Computed properties of LiNbF3 (R-3)

This crystal was derived from LiVF3 (R-3) by replacing V by Nb.

We optimised the atoms and lattice with plane-wave PBEsol in VASP, keeping the symmetry.

Computing times, on virtual CPUs of a shared server
Method | k-points | One run
PBEsol (VASP) | 7×7×7 | not given
MS2 (GPAW) | 7×7×7 | 8.9 min on 6 CPUs
One run is the wall time to compute the 10-atom cell from scratch, at fixed geometry with those k-points, plus any analysis of its bands, orbitals and charges, which differs between methods.

The crystal is trigonal (R-3). Its primitive cell in extended XYZ format, in Å:
10
Lattice="-2.336 -1.3487 -5.5504 0 2.6974 -5.5504 2.336 -1.3487 -5.5504" pbc="T T T"
Li 0 0 -14.108
Li 0 0 -2.543
F -0.85 -1.314 -9.545
F 1.563 -0.079 -9.545
F 0.713 -1.393 -7.107
F -0.713 1.393 -9.545
F -1.563 0.079 -7.107
F 0.85 1.314 -7.107
Nb 0 0 -11.068
Nb 0 0 -5.584

Li has 6 F at 1.90 to 2.08 Å; Nb has 6 F at 2.18 Å.

Band gap (eV): PBEsol gives 0.12
Formation energy (eV/atom): PBEsol gives −2.580
Volume per atom (Å³): PBEsol gives 10.49

The PBEsol gap is so narrow that the bands may be crossed or inverted. The machine-learned potential MACE-MPA-0 has no result, as it relaxes the parent to another structure.